Magnetic moments of K3ScCo2O6 (Pnnm)

The starting structure is that of K3TbB2O6 (Pnnm), with B replaced by Co, and Tb replaced by Sc.

VASP relaxed the atoms and the lattice in PBE+U, with PBE PAW potentials (O, K_sv, Sc_sv, Co), a 520 eV cutoff, Gaussian smearing of 0.05 eV, U = 3.32 eV on Co d and 3×2×4 k-points along the computed cell's own vectors. r2SCAN was run once at that geometry, with no U, from the same starting spins. The spins are collinear and spin–orbit coupling is left out, so no moment has an orbital part. An atom's moment is the part within a sphere round it, so the atoms' moments needn't add up to the cell's. In a test, such moments on V to Ni lay typically 0.2 to 0.4 μB from measured ordered moments. In a test, a search of spin orders like the one below ended with antiparallel spins for three in four known antiferromagnets, and with parallel ones for seven in eight ferromagnets.

Computing times, on virtual CPUs of a shared Intel Xeon server
Method | k-points | Work | Runs | Total CPU time
PBE+U (VASP) | 3×2×4 | 1 cell of 24 atoms, relaxed | 16 | 8.1 h
r2SCAN (VASP) | 3×2×4 | 1 cell of 24 atoms, fixed geometry | 1 | 55 min
A total includes any relaxation, mostly from another method's geometry, and further runs for band edges, spin states, other properties or references, whose cells and meshes can differ.

The PBE+U formation energy is against the pure elements, each relaxed by the same method but with no U on Co. It includes the fitted corrections of Wang et al. (2021) that the Materials Project uses: −0.687 eV for each O and −1.638 eV for each Co. In a test on known compounds, such values lay typically 0.05 eV per atom from measured enthalpies, and over 0.18 in one case of ten. It doesn't show whether the crystal is stable against other compounds.

The crystal is orthorhombic (Pnnm). Its 24-atom cell in extended XYZ format, in Å:
24
Lattice="6.9142 0 0 0 10.0852 0 0 0 5.975" pbc="T T T"
O 2.131 4.225 1.514
O 4.783 5.86 4.461
O 4.783 5.86 1.514
O 1.326 9.268 1.474
O 2.131 4.225 4.461
O 5.588 0.817 4.501
O 5.588 0.817 1.474
O 1.326 9.268 4.501
O 1.204 1.749 0
O 5.71 8.336 0
O 2.253 6.792 2.988
O 4.662 3.293 2.988
K 1.861 6.765 0
K 5.053 3.32 0
K 1.596 1.723 2.988
K 5.318 8.362 2.988
K 0 5.043 2.988
K 3.457 0 0
Sc 0 0 0
Sc 3.457 5.043 2.988
Co 1.782 3.405 0
Co 5.132 6.68 0
Co 1.675 8.448 2.988
Co 5.24 1.637 2.988

Spin moments in μB, in the same order of atoms:
PBE+U: 0.29 −0.29 −0.29 −0.29 0.29 0.29 0.29 −0.29 0.28 −0.28 −0.28 0.28 0.00 0.00 0.00 0.00 0.00 0.00 0.00 0.00 2.86 −2.86 −2.86 2.86
r2SCAN: 0.33 −0.33 −0.33 −0.33 0.33 0.33 0.33 −0.33 0.32 −0.32 −0.32 0.32 0.00 0.00 0.00 0.00 0.00 0.00 0.00 0.00 2.80 −2.80 −2.80 2.80

Property | Method and value
Net spin moment of the 24-atom cell | PBE+U gives 0.00 μB, r2SCAN gives 0.00 μB
Formation energy | PBE+U gives −2.016 eV/atom
Volume | PBE+U gives 17.36 Å³ per atom

In PBE+U the state given has antiparallel spins that cancel, and a gap at the computed k-points. Its spins started with sizes of 4 μB on Co. The crystal was first relaxed from a start with parallel spins, and two other patterns of signs were then tried at that geometry. The lower lay 22 meV per atom of Co below the first state, so it was relaxed in its turn and is the one given. The first had parallel spins, with a net moment of 16.00 μB for this cell. An order that wasn't tried may lie lower. The same was done from low starting moments on Co, which ended 226 meV per atom higher, with no moment on Co. The relaxation kept the symmetry of the atoms and their starting spins. Any distortions of under 0.02 Å were then averaged out.